Relaxed structures: Na2CrO4

In Na2CrO4, every Na atom was replaced by Li or Ag. Each began in the structure of Na2CrO4, and the atoms and the lattice relaxed within its symmetry.

Na2CrO4 (Cmcm), relaxed in PBEsol (our DFT code):
{"group": "Cmcm", "cell": {"a": 5.86, "b": 9.213, "c": 7.096}, "sites": [["Cr", "4c", 0, 0.1463, 0.25], ["Na", "4b", 0, 0.5, 0], ["Na", "4c", 0, 0.184, 0.75], ["O", "8f", 0, 0.2495, 0.0628], ["O", "8g", 0.2293, 0.0416, 0.25]]}

Na2CrO4 (Cmcm), relaxed in r2SCAN (VASP):
{"group": "Cmcm", "cell": {"a": 5.843, "b": 9.137, "c": 7.105}, "sites": [["Cr", "4c", 0, 0.1451, 0.25], ["Na", "4b", 0, 0.5, 0], ["Na", "4c", 0, 0.1872, 0.75], ["O", "8f", 0, 0.2498, 0.0616], ["O", "8g", 0.2316, 0.0387, 0.25]]}

Ag2CrO4 (Cmcm), relaxed in PBEsol (our DFT code):
{"group": "Cmcm", "cell": {"a": 5.994, "b": 9.139, "c": 6.872}, "sites": [["Ag", "4b", 0, 0.5, 0], ["Ag", "4c", 0, 0.2109, 0.75], ["Cr", "4c", 0, 0.1412, 0.25], ["O", "8f", 0, 0.249, 0.0551], ["O", "8g", 0.2261, 0.0354, 0.25]]}

Ag2CrO4 (Cmcm), relaxed in r2SCAN (VASP):
{"group": "Cmcm", "cell": {"a": 5.99, "b": 9.244, "c": 6.97}, "sites": [["Ag", "4b", 0, 0.5, 0], ["Ag", "4c", 0, 0.2072, 0.75], ["Cr", "4c", 0, 0.1423, 0.25], ["O", "8f", 0, 0.2492, 0.0563], ["O", "8g", 0.2281, 0.0371, 0.25]]}

Ag2CrO4 (Cmcm), held on the lattice of Na2CrO4, relaxed in PBEsol (our DFT code):
{"group": "Cmcm", "cell": {"a": 5.86, "b": 9.213, "c": 7.096}, "sites": [["Ag", "4b", 0, 0.5, 0], ["Ag", "4c", 0, 0.2117, 0.75], ["Cr", "4c", 0, 0.1434, 0.25], ["O", "8f", 0, 0.2475, 0.0582], ["O", "8g", 0.2314, 0.0382, 0.25]]}

Ag2CrO4 (Cmcm), held on the lattice of Na2CrO4, relaxed in r2SCAN (VASP):
{"group": "Cmcm", "cell": {"a": 5.841, "b": 9.137, "c": 7.106}, "sites": [["Ag", "4b", 0, 0.5, 0], ["Ag", "4c", 0, 0.2089, 0.75], ["Cr", "4c", 0, 0.1418, 0.25], ["O", "8f", 0, 0.2478, 0.0582], ["O", "8g", 0.2336, 0.035, 0.25]]}
